Relaxed structures: TaSiC2

In TaSiC2, every Si atom was replaced by V or Nb. Each began in the structure of TaSiC2, and the atoms and the lattice relaxed within its symmetry.

TaSiC2 (P3m1), relaxed in LDA (VASP):
{"group": "P3m1", "cell": {"a": 3.18, "c": 5.49}, "sites": [["C", "1a", 0, 0, 0.3469], ["C", "1c", "2/3", "1/3", 0.8993], ["Si", "1a", 0, 0, 0.9963], ["Ta", "1c", "2/3", "1/3", 0.5075]]}

TaVC2 (P-6m2), relaxed in LDA (VASP):
{"group": "P-6m2", "cell": {"a": 3.562, "c": 4.213}, "sites": [["C", "1d", "1/3", "2/3", 0.5], ["C", "1e", "2/3", "1/3", 0], ["Ta", "1c", "1/3", "2/3", 0], ["V", "1f", "2/3", "1/3", 0.5]]}

TaVC2 (P3m1), held on the lattice of TaSiC2, relaxed in r2SCAN (our DFT code):
{"group": "P3m1", "cell": {"a": 3.208, "c": 5.519}, "sites": [["C", "1a", 0, 0, 0.3558], ["C", "1c", "2/3", "1/3", 0.8878], ["Ta", "1c", "2/3", "1/3", 0.5079], ["V", "1a", 0, 0, 0.9985]]}

TaVC2 (P3m1), held on the lattice of TaSiC2, relaxed in LDA (VASP):
{"group": "P3m1", "cell": {"a": 3.18, "c": 5.49}, "sites": [["C", "1a", 0, 0, 0.3535], ["C", "1c", "2/3", "1/3", 0.8886], ["Ta", "1c", "2/3", "1/3", 0.5088], ["V", "1a", 0, 0, 0.9991]]}
